Relaxed structures: ScInN2

In ScInN2, every In atom was replaced by Al or Ga. Each began in the structure of ScInN2, and the atoms and the lattice relaxed within its symmetry.

ScGaN2 (P4/mmm), held on the lattice of ScInN2, relaxed in PBE (VASP):
{"group": "P4/mmm", "cell": {"a": 3.255, "c": 4.66}, "sites": [["Ga", "1d", 0.5, 0.5, 0.5], ["N", "1b", 0, 0, 0.5], ["N", "1c", 0.5, 0.5, 0], ["Sc", "1a", 0, 0, 0]]}
